Crystal record: PtNi3S6 (R32)

This crystal was modelled from PtNi3O6 (R3) by replacing O by S, then rearranging the Ni and Pt atoms into a pattern of space group R32.

How was it computed?
The geometry is from r2SCAN (our DFT code, 500 eV cutoff) under symmetry constraints. Single-point runs followed with the hybrid HSE06 (our DFT code). Values from PBEsol (our DFT code) and the machine-learned potential PET-OMat-S follow a separate relaxation.

Computing times, on virtual CPUs of a shared AMD EPYC server
Method | k-points | One run
r2SCAN (our DFT code) | 7×7×7 | 3 min on 2 CPUs
r2SCAN (VASP) | 7×7×7 | not given
PBEsol (our DFT code) | 7×7×7 | 4 min on 1 CPU
r2SCAN+rVV10 (our DFT code) | 7×7×7 | 3.2 min on 2 CPUs
HSE06 (our DFT code) | 7×7×7 | 3.4 min on 16 CPUs
HSE03 (our DFT code) | 7×7×7 | 6.5 min on 16 CPUs
PET-OMat-S | n/a | under 1 s on 1 CPU
PBEsol+DMFT (w2dynamics) | 8×8×8 | not given
One run is the wall time to compute the 20-atom cell from scratch, at fixed geometry with those k-points, plus any analysis of its bands, orbitals and charges, which differs between methods. DMFT's k-points and times are for primitive cells, which can have fewer atoms, and one run covers its bands and all the iterations of its loop.

The properties listed below are for a state with no moment on Ni. The formation energy's elemental references include the S8 molecule. HSE06 tends to make a metal's bands too wide and its moments too large, so a GGA is often nearer to measurement. The density of states is a broadened average over interpolated bands, and can be 20% or more from the value at the Fermi level itself. The k-mesh alone can make changes of about 3% in the density of states, so its trend here is hardly resolved.

Where are the atoms?
The crystal is trigonal, R32 (No. 155, hexagonal axes), with a = 5.873 Å, c = 31.188 Å. Its sites are S 18f (0.3601, 0.0176, 0.0801), 9d (0, 0.6978, 0), 9e (0, 0.7053, 1/2); Ni 6c (0, 0, 0.0476), 6c (0, 0, 0.4502), 6c (0, 0, 0.3003); Pt 6c (0, 0, 0.2031).

What is known of its stability?
At 0 K, PET-OMat-S finds no imaginary vibration in a supercell of 80 atoms. In r2SCAN another ordering, of space group R-3, lies 6 meV/atom lower.

What does the calculation predict?
Property | r2SCAN | HSE06 | PBEsol | PET-OMat-S
Formation energy (eV/atom) | −0.375 | n/a | −0.381 | −0.273
Volume per atom (Å³) | 15.53 | n/a | 15.05 | 15.67
Bulk modulus (GPa) | n/a | n/a | n/a | 119
Density of states within 0.4 eV of E_F (states/eV per atom) | 0.56 | 0.43 | 0.56 | n/a

It has no band gap in r2SCAN, and the states at the Fermi level are mainly Ni d and S p. It has none in HSE06 or HSE03 either. Dynamical mean-field theory (PBEsol+DMFT in w2dynamics; U = 8.5 eV and J = 0.93 eV on Ni d; a static U of 3 eV on S p) describes the paramagnet at 600 K. Such results depend on U and J, and some true Mott insulators stay metals. The paramagnet is a Fermi liquid. It has a mass enhancement of 1.3 and no large unscreened d moment.